Relaxed structures: MgZnSSe

In MgZnSSe, one Zn atom in 8 (next to 1 S and 3 Se) was replaced by Li or Cu. All runs used one cell of 32 atoms, in which the atoms and the lattice relaxed.

MgZnSSe (Cm), relaxed in r2SCAN:
{"group": "Cm", "cell": {"a": 14.817, "b": 4.01, "c": 6.933, "beta": 117.84}, "sites": [["Mg", "2a", 0.2434, 0, 0.5876], ["Mg", "2a", 0.258, 0.5, 0.0821], ["S", "2a", 0.0544, 0, 0.3872], ["S", "2a", 0.3193, 0, 0.984], ["Se", "2a", 0.0617, 0.5, 0.8938], ["Se", "2a", 0.3142, 0.5, 0.4844], ["Zn", "2a", 0.0002, 0, 0.6603], ["Zn", "2a", 0.4988, 0, 0.1705]]}

MgZnSSe (Cm), relaxed in PBEsol:
{"group": "Cm", "cell": {"a": 14.765, "b": 3.991, "c": 6.899, "beta": 117.78}, "sites": [["Mg", "2a", 0.2424, 0, 0.587], ["Mg", "2a", 0.2583, 0.5, 0.0823], ["S", "2a", 0.0532, 0, 0.3857], ["S", "2a", 0.3203, 0, 0.9845], ["Se", "2a", 0.0615, 0.5, 0.8935], ["Se", "2a", 0.3149, 0.5, 0.4859], ["Zn", "2a", 0.0005, 0, 0.6605], ["Zn", "2a", 0.4989, 0, 0.1705]]}

MgZnSSe (Cm), relaxed in r2SCAN+D3(BJ):
{"group": "Cm", "cell": {"a": 14.738, "b": 3.988, "c": 6.894, "beta": 117.81}, "sites": [["Mg", "2a", 0.2431, 0, 0.5875], ["Mg", "2a", 0.258, 0.5, 0.0822], ["S", "2a", 0.0543, 0, 0.3869], ["S", "2a", 0.3194, 0, 0.984], ["Se", "2a", 0.0619, 0.5, 0.8939], ["Se", "2a", 0.3141, 0.5, 0.4846], ["Zn", "2a", 0.0002, 0, 0.6604], ["Zn", "2a", 0.499, 0, 0.1705]]}

Li substituting for Zn (next to 1 S and 3 Se) in MgZnSSe (Cm), 1 in 8, relaxed in r2SCAN:
32
Lattice="-3.261 3.9469 6.2078 3.261 3.9469 -6.2078 -11.6256 -3.9469 -6.178" pbc="T T T"
Mg -6.645 0 -8.839
Li -10.433 0 -8.382
Zn -3.069 1.969 -8.309
Se -8.386 0 -7.059
Mg -0.667 3.947 -5.58
Mg -8.14 -1.957 -5.536
Mg -8.14 1.957 -5.536
Zn -12.175 -2.012 -5.121
Zn -4.731 0 -5.111
Zn -12.175 2.012 -5.121
Zn -4.706 3.947 -5.099
S 1.538 3.947 -4.551
S -5.91 1.981 -4.436
S -2.599 3.947 -4.075
S -10.065 -1.983 -4.046
S -10.065 1.983 -4.046
Mg -9.886 0 -2.676
Mg -2.408 1.968 -2.672
Mg -2.408 5.926 -2.672
Zn -6.33 1.978 -2.101
Se -7.637 0 -1.384
Se -0.196 1.959 -1.39
Se -7.635 3.947 -1.383
Se -0.196 5.935 -1.39
Se -11.656 0 -0.885
Se -4.216 1.982 -0.916
Se -4.216 5.912 -0.916
Mg -3.94 3.947 0.651
S -1.72 3.947 1.746
S -9.171 1.966 1.771
S -5.879 3.947 2.129
Zn -2.149 3.947 4.089

Li substituting for Zn (next to 1 S and 3 Se) in MgZnSSe (Cm), 1 in 8, relaxed in PBEsol:
32
Lattice="-3.2499 3.9191 6.1851 3.2499 3.9191 -6.1851 -11.5991 -3.9191 -6.1623" pbc="T T T"
Mg -6.641 0 -8.806
Li -10.412 0 -8.379
Zn -3.075 1.955 -8.278
Se -8.395 0 -7.04
Mg -0.656 3.919 -5.557
Mg -8.108 -1.945 -5.508
Mg -8.108 1.945 -5.508
Zn -12.145 -1.993 -5.117
Zn -4.722 0 -5.091
Zn -12.145 1.993 -5.117
Zn -4.697 3.919 -5.079
S 1.548 3.919 -4.54
S -5.885 1.966 -4.411
S -2.598 3.919 -4.077
S -10.05 -1.972 -4.05
S -10.05 1.972 -4.05
Mg -9.864 0 -2.675
Mg -2.4 1.954 -2.664
Mg -2.4 5.884 -2.664
Zn -6.325 1.964 -2.093
Se -7.622 0 -1.373
Se -0.187 1.958 -1.386
Se -7.622 3.919 -1.372
Se -0.187 5.88 -1.386
Se -11.64 0 -0.894
Se -4.216 1.97 -0.922
Se -4.216 5.868 -0.922
Mg -3.914 3.919 0.658
S -1.697 3.919 1.748
S -9.135 1.953 1.774
S -5.869 3.919 2.106
Zn -2.152 3.919 4.077

Li substituting for Zn (next to 1 S and 3 Se) in MgZnSSe (Cm), 1 in 8, relaxed in r2SCAN+D3(BJ):
32
Lattice="-3.2474 3.92 6.1723 3.2474 3.92 -6.1723 -11.5738 -3.92 -6.141" pbc="T T T"
Mg -6.618 0 -8.784
Li -10.385 0 -8.337
Zn -3.059 1.955 -8.255
Se -8.358 0 -7.019
Mg -8.098 -1.944 -5.5
Mg -8.098 1.944 -5.5
Mg -0.659 3.92 -5.545
Zn -12.12 -1.995 -5.093
Zn -4.712 0 -5.079
Zn -12.12 1.995 -5.093
Zn -4.687 3.92 -5.069
S 1.535 3.92 -4.523
S -5.884 1.967 -4.405
S -2.586 3.92 -4.058
S -10.02 -1.971 -4.027
S -10.02 1.971 -4.027
Mg -9.842 0 -2.662
Mg -2.396 1.955 -2.657
Mg -2.396 5.885 -2.657
Zn -6.306 1.965 -2.083
Se -7.609 0 -1.372
Se -0.192 1.955 -1.386
Se -7.607 3.92 -1.37
Se -0.192 5.885 -1.386
Se -11.606 0 -0.881
Se -4.196 1.968 -0.912
Se -4.197 5.872 -0.912
Mg -3.917 3.92 0.65
S -1.71 3.92 1.738
S -9.131 1.953 1.767
S -5.852 3.92 2.112
Zn -2.142 3.92 4.069

Cu substituting for Zn (next to 1 S and 3 Se) in MgZnSSe (Cm), 1 in 8, spin-polarized, relaxed in r2SCAN:
32
Lattice="-3.203 3.9973 6.1339 3.203 3.9973 -6.1339 -11.5537 -3.9973 -6.1763" pbc="T T T"
Mg -6.649 0 -8.78
Zn -3.096 1.992 -8.237
Se -8.437 0 -7.004
Mg -0.714 3.997 -5.561
Mg -8.1 -2.003 -5.522
Mg -8.1 2.003 -5.522
Zn -12.086 -2.007 -5.131
Zn -4.711 0 -5.078
Zn -12.086 2.007 -5.131
Zn -4.711 3.997 -5.087
S 1.486 3.997 -4.456
S -5.877 2.001 -4.437
S -10.014 -2.01 -4.022
S -10.014 2.01 -4.022
S -2.61 3.997 -4.042
Mg -9.796 0 -2.686
Mg -2.38 2.004 -2.681
Mg -2.38 5.99 -2.681
Cu 1.128 3.997 -2.173
Zn -13.651 0 -2.141
Zn -6.299 2.006 -2.103
Se -7.557 0 -1.421
Se -0.125 2.028 -1.423
Se -7.583 3.997 -1.414
Se -0.125 5.966 -1.423
Se -11.555 0 -0.902
Se -4.168 2.007 -0.918
Se -4.168 5.987 -0.918
Mg -3.905 3.997 0.595
S -9.08 1.997 1.697
S -1.69 3.997 1.696
S -5.809 3.997 2.105

Cu substituting for Zn (next to 1 S and 3 Se) in MgZnSSe (Cm), 1 in 8, spin-polarized, relaxed in PBEsol (doubtful):
32
Lattice="-3.2167 3.946 6.114 3.2167 3.946 -6.114 -11.5746 -3.946 -6.1414" pbc="T T T"
Mg -6.624 0 -8.756
Zn -3.092 1.971 -8.201
Se -8.448 0 -7.041
Mg -8.088 -1.951 -5.498
Mg -8.088 1.951 -5.498
Mg -0.685 3.946 -5.499
Zn -12.112 -1.991 -5.086
Zn -4.714 0 -5.059
Zn -12.112 1.991 -5.086
Zn -4.715 3.946 -5.062
S -5.874 1.973 -4.405
S 1.514 3.946 -4.4
S -10.027 -1.979 -4.038
S -10.027 1.979 -4.038
S -2.623 3.946 -4.037
Mg -9.816 0 -2.673
Mg -2.401 1.976 -2.659
Mg -2.401 5.916 -2.659
Zn -13.686 0 -2.114
Zn -6.309 1.975 -2.087
Cu 1.09 3.946 -2.142
Se -7.582 0 -1.403
Se -0.145 2.014 -1.408
Se -7.587 3.946 -1.399
Se -0.145 5.878 -1.408
Se -11.593 0 -0.904
Se -4.191 1.974 -0.909
Se -4.191 5.918 -0.909
Mg -3.908 3.946 0.613
S -9.091 1.973 1.709
S -1.689 3.946 1.708
S -5.835 3.946 2.084

Cu substituting for Zn (next to 1 S and 3 Se) in MgZnSSe (Cm), 1 in 8, spin-polarized, relaxed in r2SCAN+D3(BJ):
32
Lattice="-3.1841 3.9748 6.0989 3.1841 3.9748 -6.0989 -11.4962 -3.9748 -6.1467" pbc="T T T"
Mg -6.621 0 -8.732
Zn -3.084 1.98 -8.191
Se -8.401 0 -6.966
Mg -8.056 -1.992 -5.491
Mg -8.056 1.992 -5.491
Mg -0.71 3.975 -5.531
Zn -12.026 -1.996 -5.109
Zn -4.689 0 -5.052
Zn -12.026 1.996 -5.109
Zn -4.691 3.975 -5.062
S -5.847 1.989 -4.414
S 1.478 3.975 -4.433
S -9.965 -1.999 -4.005
S -9.965 1.999 -4.005
S -2.598 3.975 -4.023
Mg -9.746 0 -2.676
Mg -2.367 1.993 -2.669
Mg -2.367 5.956 -2.669
Cu 1.118 3.975 -2.163
Zn -13.58 0 -2.134
Zn -6.268 1.995 -2.092
Se -7.521 0 -1.417
Se -0.127 2.018 -1.416
Se -7.549 3.975 -1.409
Se -0.127 5.932 -1.416
Se -11.495 0 -0.899
Se -4.146 1.997 -0.915
Se -4.146 5.952 -0.915
Mg -3.879 3.975 0.593
S -9.031 1.985 1.685
S -1.678 3.975 1.687
S -5.778 3.975 2.089
